Relaxed structures: Al4C3

Films of Al4C3 with (11-20) faces were cut to different thicknesses. Each has the bulk's composition, and bare surfaces. The in-plane lattice was held at the bulk's, and all atoms relaxed.

The (11-20) surface of Al4C3 (R-3m), 5.0 Å film, relaxed in PBE (VASP):
21
Lattice="8.5944 0 0 -1.3088 5.6596 0 0 0 16.3538" pbc="T T F"
C 2.631 1.652 6.407
C 4.634 4.003 6.407
Al 4.591 2.036 6.538
Al 2.674 3.619 6.538
Al 0.718 1.461 6.591
C 7.93 2.827 6.644
Al 6.547 4.194 6.591
Al 3.063 0.754 8.177
C 5.26 1.17 8.177
Al 7.156 1.686 8.177
Al 0.109 3.969 8.177
C 2.005 4.485 8.177
Al 4.202 4.9 8.177
C 7.275 5.657 8.177
C 7.93 2.827 9.71
Al 0.718 1.461 9.763
Al 4.591 2.036 9.815
Al 2.674 3.619 9.815
Al 6.547 4.194 9.763
C 2.631 1.652 9.946
C 4.634 4.003 9.946

The (11-20) surface of Al4C3 (R-3m), 6.7 Å film, relaxed in PBE (VASP):
28
Lattice="8.5944 0 0 -1.3088 5.6596 0 0 0 18.0307" pbc="T T F"
C 2.635 1.649 6.423
C 4.63 4.006 6.423
Al 4.597 2.048 6.517
Al 2.667 3.607 6.517
Al 0.732 1.44 6.659
Al 6.533 4.215 6.659
C 7.93 2.827 6.766
C 5.276 1.183 8.136
C 1.988 4.472 8.136
C 7.275 5.657 8.064
Al 3.142 0.758 8.173
Al 7.169 1.628 8.158
Al 0.095 4.026 8.158
Al 4.123 4.897 8.173
Al 0.75 1.197 9.873
C 2.643 1.642 9.895
Al 4.777 2.067 9.858
Al 2.487 3.588 9.858
C 4.622 4.013 9.895
Al 6.515 4.458 9.873
C 7.93 2.827 9.967
C 7.275 5.657 11.265
Al 7.187 1.385 11.372
Al 0.077 4.27 11.372
Al 3.322 0.777 11.514
Al 3.943 4.877 11.514
C 5.284 1.176 11.608
C 1.981 4.479 11.608

The (11-20) surface of Al4C3 (R-3m), 8.4 Å film, relaxed in PBE (VASP):
35
Lattice="8.5944 0 0 -1.3088 5.6596 0 0 0 19.7076" pbc="T T F"
C 2.633 1.646 6.402
C 4.631 4.009 6.402
Al 4.596 2.046 6.508
Al 2.669 3.608 6.508
Al 0.732 1.454 6.654
C 7.93 2.827 6.73
Al 6.532 4.2 6.654
C 5.267 1.192 8.137
C 1.998 4.463 8.137
Al 3.124 0.746 8.152
Al 7.154 1.675 8.176
Al 0.111 3.98 8.176
Al 4.141 4.909 8.152
C 7.275 5.657 8.16
Al 0.703 1.198 9.854
C 2.606 1.615 9.854
Al 4.725 2.065 9.854
C 7.93 2.827 9.854
Al 2.539 3.59 9.854
C 4.659 4.04 9.854
Al 6.562 4.456 9.854
Al 7.154 1.675 11.532
Al 0.111 3.98 11.532
C 7.275 5.657 11.547
Al 3.124 0.746 11.556
C 5.267 1.192 11.571
C 1.998 4.463 11.571
Al 4.141 4.909 11.556
C 7.93 2.827 12.977
Al 0.732 1.454 13.054
Al 6.532 4.2 13.054
Al 4.596 2.046 13.199
Al 2.669 3.608 13.199
C 2.633 1.646 13.306
C 4.631 4.009 13.306
